Relaxed structures from a DFT study of Te on C's site in C (Fd-3m); Te relaxed off the site

They can include metastable forms, forms that only their symmetry keeps from distorting, and reference structures, such as a clean host or a free molecule. Many lattices were held, and may come from another functional.

A supercell with the defect (63 C and 1 Te atoms, charge -1, net moment 1 μB), relaxed in r2SCAN:
64
Lattice="0 0 7.1222 0 -7.1222 0 7.1222 0 0" pbc="T T T"
Te 0.124 -7.018 0.125
C 4.031 -6.663 0.435
C 2.247 -4.879 0.435
C 5.749 -4.788 0.525
C 0.452 -3.09 0.453
C 4.008 -3.117 0.458
C 2.28 -1.372 0.459
C 5.726 -1.357 0.54
C 3.116 -5.791 1.33
C 1.334 -4.003 1.334
C 3.136 -2.244 1.332
C 4.88 -3.967 1.367
C 6.658 -2.239 1.377
C 1.442 -0.572 1.442
C 4.868 -0.444 1.374
C 6.561 -5.669 1.46
C 2.229 -6.691 2.229
C 0.435 -4.879 2.248
C 4.002 -4.9 2.239
C 2.226 -3.124 2.227
C 5.782 -3.129 2.237
C 3.991 -1.338 2.23
C 5.745 -6.647 2.286
C 0.458 -1.372 2.28
C 1.33 -5.791 3.117
C 3.115 -4.018 3.115
C 6.681 -3.983 3.129
C 4.894 -2.266 3.078
C 1.332 -2.244 3.137
C 3.109 -0.444 3.109
C 6.658 -0.44 3.139
C 4.884 -5.79 3.161
C 5.755 -1.414 3.931
C 0.434 -6.663 4.031
C 3.992 -6.696 3.993
C 2.239 -4.9 4.003
C 5.797 -4.85 4.012
C 0.457 -3.117 4.009
C 3.999 -3.126 4
C 2.23 -1.338 3.991
C 4.743 -0.647 4.744
C 3.161 -5.79 4.884
C 6.738 -5.628 4.892
C 1.367 -3.967 4.88
C 4.905 -3.973 4.906
C 3.077 -2.266 4.894
C 6.701 -2.221 4.893
C 1.373 -0.444 4.868
C 2.286 -6.647 5.745
C 0.524 -4.788 5.75
C 0.54 -1.357 5.727
C 5.669 -0.359 5.67
C 4.012 -4.85 5.798
C 2.237 -3.129 5.783
C 5.804 -3.083 5.805
C 3.93 -1.414 5.755
C 5.95 -6.232 5.951
C 1.46 -5.669 6.562
C 4.892 -5.627 6.738
C 3.128 -3.983 6.681
C 6.699 -3.954 6.699
C 1.376 -2.239 6.659
C 4.893 -2.221 6.701
C 3.139 -0.44 6.658

A supercell with the defect (215 C and 1 Te atoms, charge -1, net moment 1 μB), relaxed in r2SCAN:
216
Lattice="0 0 10.6834 0 -10.6834 0 10.6834 0 0" pbc="T T T"
Te 0.123 -10.579 0.122
C 4.016 -10.238 0.442
C 7.583 -10.225 0.434
C 5.787 -8.45 0.445
C 2.252 -8.435 0.432
C 4.018 -6.667 0.444
C 2.233 -4.891 0.447
C 5.783 -4.899 0.448
C 0.444 -3.115 0.444
C 4.024 -3.133 0.447
C 7.554 -3.137 0.45
C 5.792 -1.337 0.44
C 9.301 -8.333 0.53
C 0.456 -6.649 0.455
C 7.551 -6.645 0.458
C 9.348 -4.887 0.452
C 2.281 -1.386 0.461
C 9.275 -1.371 0.537
C 3.118 -9.351 1.33
C 6.677 -9.341 1.334
C 1.335 -7.561 1.334
C 4.896 -7.565 1.337
C 3.119 -5.785 1.336
C 6.666 -5.776 1.341
C 10.24 -5.769 1.348
C 1.338 -4.003 1.338
C 4.901 -4.014 1.336
C 8.45 -4.013 1.345
C 3.151 -2.256 1.336
C 6.671 -2.23 1.338
C 4.903 -0.447 1.333
C 8.431 -7.493 1.378
C 10.217 -2.255 1.374
C 1.45 -0.579 1.449
C 8.42 -0.447 1.374
C 10.114 -9.222 1.464
C 2.24 -10.252 2.24
C 5.786 -10.237 2.226
C 4.005 -8.46 2.224
C 7.555 -8.442 2.242
C 2.226 -6.677 2.226
C 5.782 -6.676 2.23
C 0.447 -4.891 2.233
C 4.007 -4.9 2.227
C 7.562 -4.896 2.234
C 2.233 -3.127 2.232
C 5.784 -3.12 2.226
C 9.344 -3.137 2.249
C 4.017 -1.342 2.227
C 7.541 -1.332 2.246
C 9.297 -10.209 2.286
C 0.432 -8.435 2.251
C 9.342 -6.644 2.254
C 0.461 -1.386 2.281
C 1.33 -9.351 3.118
C 4.895 -9.348 3.116
C 3.114 -7.57 3.114
C 6.668 -7.564 3.125
C 10.238 -7.542 3.143
C 1.336 -5.785 3.119
C 4.894 -5.789 3.117
C 8.454 -5.777 3.132
C 3.118 -4.013 3.118
C 6.673 -4.007 3.116
C 10.235 -4.017 3.132
C 4.896 -2.23 3.117
C 8.45 -2.229 3.124
C 3.13 -0.446 3.13
C 6.661 -0.447 3.129
C 10.235 -0.442 3.135
C 8.425 -9.34 3.158
C 1.337 -2.256 3.151
C 0.443 -10.238 4.015
C 4.01 -10.242 4.009
C 7.547 -10.236 4.026
C 2.225 -8.46 4.004
C 5.783 -8.458 4.01
C 9.341 -8.449 4.025
C 0.444 -6.667 4.018
C 4.006 -6.68 4.005
C 7.564 -6.678 4.013
C 2.227 -4.9 4.007
C 5.784 -4.9 4.006
C 9.345 -4.903 4.011
C 0.447 -3.133 4.023
C 4.005 -3.12 4.005
C 7.562 -3.122 4.005
C 2.228 -1.342 4.017
C 5.777 -1.339 4.007
C 9.343 -1.339 4.013
C 6.668 -9.351 4.906
C 3.116 -9.348 4.895
C 10.235 -9.345 4.905
C 1.337 -7.565 4.896
C 4.896 -7.57 4.896
C 8.455 -7.563 4.908
C 3.117 -5.789 4.894
C 6.674 -5.792 4.897
C 10.238 -5.781 4.899
C 1.336 -4.014 4.901
C 4.894 -4.011 4.894
C 8.455 -4.023 4.884
C 3.117 -2.23 4.897
C 6.668 -2.233 4.888
C 10.235 -2.235 4.898
C 1.333 -0.446 4.903
C 4.892 -0.449 4.892
C 8.449 -0.448 4.901
C 2.226 -10.236 5.786
C 5.776 -10.246 5.776
C 9.344 -10.24 5.792
C 0.445 -8.45 5.787
C 4.011 -8.458 5.782
C 7.568 -8.46 5.798
C 2.23 -6.676 5.782
C 5.787 -6.682 5.786
C 9.349 -6.664 5.784
C 0.448 -4.899 5.783
C 4.006 -4.9 5.784
C 7.563 -4.904 5.781
C 9.341 -3.151 5.758
C 2.227 -3.12 5.784
C 5.782 -3.123 5.781
C 7.556 -1.354 5.769
C 0.44 -1.337 5.792
C 4.007 -1.339 5.777
C 8.448 -2.291 6.617
C 4.907 -9.35 6.668
C 8.463 -9.355 6.689
C 1.334 -9.341 6.677
C 3.124 -7.564 6.668
C 6.681 -7.568 6.681
C 10.24 -7.539 6.663
C 1.341 -5.776 6.666
C 4.897 -5.792 6.674
C 8.457 -5.781 6.676
C 3.116 -4.007 6.673
C 6.669 -4.023 6.669
C 10.242 -4.018 6.665
C 1.338 -2.23 6.671
C 4.888 -2.233 6.668
C 6.652 -0.454 6.652
C 10.214 -0.453 6.681
C 3.129 -0.446 6.661
C 7.542 -10.268 7.541
C 4.027 -10.236 7.547
C 9.31 -1.432 7.475
C 2.247 -1.332 7.541
C 0.434 -10.225 7.582
C 5.798 -8.46 7.568
C 2.242 -8.442 7.554
C 9.358 -8.41 7.554
C 4.013 -6.678 7.563
C 7.568 -6.665 7.567
C 0.459 -6.645 7.551
C 2.234 -4.896 7.561
C 5.781 -4.904 7.563
C 9.349 -4.892 7.566
C 0.449 -3.136 7.553
C 4.005 -3.122 7.561
C 7.552 -3.147 7.551
C 5.77 -1.354 7.556
C 8.294 -0.664 8.292
C 3.158 -9.34 8.424
C 10.301 -9.183 8.443
C 1.378 -7.493 8.431
C 6.617 -2.291 8.447
C 3.124 -2.229 8.45
C 10.252 -2.241 8.44
C 1.375 -0.447 8.42
C 4.901 -0.448 8.448
C 6.69 -9.355 8.463
C 4.908 -7.563 8.455
C 8.457 -7.538 8.457
C 3.131 -5.777 8.454
C 6.676 -5.781 8.457
C 10.244 -5.77 8.455
C 1.345 -4.012 8.45
C 4.884 -4.023 8.455
C 8.457 -4.004 8.457
C 9.215 -0.359 9.221
C 2.287 -10.209 9.296
C 5.793 -10.24 9.343
C 4.026 -8.449 9.34
C 0.53 -8.334 9.301
C 5.784 -6.664 9.348
C 2.254 -6.644 9.341
C 0.452 -4.887 9.348
C 4.011 -4.903 9.344
C 7.566 -4.892 9.349
C 5.758 -3.151 9.34
C 2.249 -3.137 9.343
C 0.538 -1.372 9.275
C 7.476 -1.433 9.309
C 4.013 -1.338 9.342
C 7.554 -8.41 9.358
C 9.354 -6.652 9.353
C 9.353 -3.109 9.353
C 9.503 -9.789 9.503
C 1.463 -9.223 10.113
C 4.906 -9.345 10.235
C 3.143 -7.543 10.238
C 6.663 -7.539 10.239
C 1.348 -5.769 10.24
C 4.899 -5.782 10.238
C 8.455 -5.77 10.244
C 3.132 -4.017 10.235
C 6.665 -4.018 10.241
C 10.239 -4 10.239
C 1.374 -2.255 10.217
C 4.898 -2.235 10.234
C 6.682 -0.453 10.214
C 3.135 -0.442 10.235
C 8.443 -9.183 10.302
C 10.258 -7.51 10.258
C 8.439 -2.242 10.254

A supercell with the defect (63 C and 1 Te atoms, charge -1, net moment 1 μB), relaxed in HSE06 with r2SCAN's correction to the forces for the k-mesh:
64
Lattice="0 0 7.0868 0 -7.0868 0 7.0868 0 0" pbc="T T T"
Te 0.122 -6.988 0.12
C 4.009 -6.632 0.427
C 2.235 -4.856 0.43
C 0.448 -3.077 0.446
C 3.987 -3.105 0.45
C 5.72 -4.768 0.515
C 2.266 -1.368 0.45
C 5.695 -1.356 0.532
C 3.098 -5.763 1.321
C 1.324 -3.985 1.325
C 3.117 -2.235 1.323
C 4.851 -3.949 1.357
C 6.623 -2.229 1.366
C 1.433 -0.571 1.434
C 4.841 -0.442 1.363
C 6.525 -5.641 1.451
C 2.217 -6.659 2.214
C 0.433 -4.857 2.232
C 3.981 -4.879 2.223
C 2.213 -3.111 2.211
C 5.752 -3.117 2.22
C 3.969 -1.334 2.214
C 5.715 -6.619 2.269
C 0.453 -1.368 2.264
C 1.32 -5.763 3.098
C 4.856 -5.761 3.142
C 3.095 -4 3.096
C 6.644 -3.965 3.109
C 4.864 -2.256 3.059
C 1.322 -2.235 3.118
C 3.09 -0.442 3.091
C 6.622 -0.44 3.12
C 5.725 -1.41 3.907
C 3.971 -6.665 3.969
C 0.43 -6.632 4.006
C 2.225 -4.879 3.978
C 5.765 -4.829 3.986
C 0.453 -3.105 3.984
C 3.977 -3.113 3.975
C 2.217 -1.334 3.966
C 4.713 -0.647 4.714
C 1.363 -0.442 4.841
C 3.141 -5.761 4.857
C 6.702 -5.603 4.861
C 4.877 -3.955 4.878
C 1.357 -3.949 4.852
C 3.058 -2.257 4.865
C 6.662 -2.212 4.865
C 5.642 -0.367 5.64
C 2.271 -6.618 5.712
C 0.518 -4.768 5.718
C 2.223 -3.117 5.75
C 0.535 -1.356 5.692
C 3.909 -1.41 5.723
C 3.988 -4.829 5.763
C 5.772 -3.072 5.77
C 5.918 -6.203 5.915
C 1.45 -5.642 6.526
C 3.108 -3.965 6.645
C 1.365 -2.229 6.623
C 3.119 -0.44 6.622
C 4.861 -5.603 6.703
C 6.661 -3.939 6.662
C 4.864 -2.212 6.664

A supercell with the defect (63 C and 1 Te atoms, charge -1, net moment 1 μB), relaxed in PBEsol with r2SCAN's correction to the forces for the k-mesh:
64
Lattice="0 0 7.1099 0 -7.1099 0 7.1099 0 0" pbc="T T T"
Te 0.144 -6.995 0.141
C 4.02 -6.654 0.429
C 2.243 -4.868 0.433
C 0.447 -3.085 0.445
C 5.738 -4.784 0.516
C 3.996 -3.118 0.451
C 2.271 -1.37 0.452
C 5.701 -1.361 0.515
C 3.109 -5.78 1.328
C 1.327 -3.995 1.328
C 3.125 -2.242 1.326
C 4.866 -3.962 1.361
C 6.641 -2.231 1.36
C 4.856 -0.444 1.361
C 6.543 -5.649 1.464
C 1.455 -0.571 1.456
C 2.234 -6.679 2.232
C 0.436 -4.869 2.241
C 3.995 -4.895 2.231
C 2.22 -3.12 2.217
C 5.771 -3.125 2.224
C 3.983 -1.338 2.221
C 5.734 -6.641 2.274
C 0.455 -1.37 2.27
C 1.327 -5.78 3.11
C 3.105 -4.012 3.106
C 6.667 -3.977 3.117
C 4.879 -2.264 3.066
C 1.325 -2.242 3.127
C 3.108 -0.443 3.109
C 6.644 -0.441 3.128
C 4.874 -5.781 3.154
C 5.746 -1.419 3.917
C 0.431 -6.654 4.018
C 3.993 -6.689 3.99
C 2.234 -4.895 3.992
C 5.785 -4.846 3.998
C 0.454 -3.119 3.993
C 3.989 -3.124 3.987
C 2.223 -1.338 3.981
C 4.739 -0.655 4.739
C 3.152 -5.782 4.874
C 6.723 -5.625 4.877
C 1.361 -3.962 4.866
C 4.891 -3.97 4.892
C 3.066 -2.263 4.88
C 6.683 -2.23 4.871
C 1.359 -0.443 4.857
C 2.276 -6.64 5.731
C 0.518 -4.783 5.736
C 0.515 -1.36 5.698
C 3.92 -1.417 5.744
C 5.679 -0.385 5.671
C 4 -4.846 5.782
C 2.226 -3.124 5.768
C 5.788 -3.087 5.785
C 5.937 -6.232 5.935
C 1.462 -5.648 6.544
C 1.359 -2.231 6.643
C 3.127 -0.441 6.645
C 4.876 -5.626 6.724
C 3.117 -3.977 6.668
C 6.68 -3.953 6.681
C 4.871 -2.227 6.685
